Relaxed structures: BiScO3

Biaxial strain was applied to BiScO3 in the (0001) plane. Positive strain is tensile. Indices refer to the conventional cell of the ordered crystal (R3c). The atoms and the rest of the lattice relaxed, so that the only stress is the imposed one.

BiScO3 (R3c), -0.5% biaxial strain in the (0001) plane, relaxed in PBEsol (ABINIT) (doubtful):
{"group": "R3c", "cell": {"a": 5.68, "c": 14.367}, "sites": [["Bi", "6a", 0, 0, 0.4985], ["O", "18b", 0.0228, 0.4245, 0.0482], ["Sc", "6a", 0, 0, 0.2799]]}

BiScO3 (R3c), -1% biaxial strain in the (0001) plane, relaxed in PBEsol (ABINIT) (doubtful):
{"group": "R3c", "cell": {"a": 5.652, "c": 14.434}, "sites": [["Bi", "6a", 0, 0, 0.0014], ["O", "18b", 0.0906, 0.3556, 0.2852], ["Sc", "6a", 0, 0, 0.2198]]}

BiScO3 (R3c), -1.5% biaxial strain in the (0001) plane, relaxed in PBEsol (ABINIT) (doubtful):
{"group": "R3c", "cell": {"a": 5.623, "c": 14.506}, "sites": [["Bi", "6a", 0, 0, 0.4985], ["O", "18b", 0.0217, 0.4234, 0.048], ["Sc", "6a", 0, 0, 0.2806]]}

BiScO3 (R3c), -1.5% biaxial strain in the (0001) plane, other dimensions held, relaxed in PBEsol (ABINIT) (doubtful):
{"group": "R3c", "cell": {"a": 5.623, "c": 14.301}, "sites": [["Bi", "6a", 0, 0, 0.0003], ["O", "18b", 0.0223, 0.4232, 0.0476], ["Sc", "6a", 0, 0, 0.2801]]}
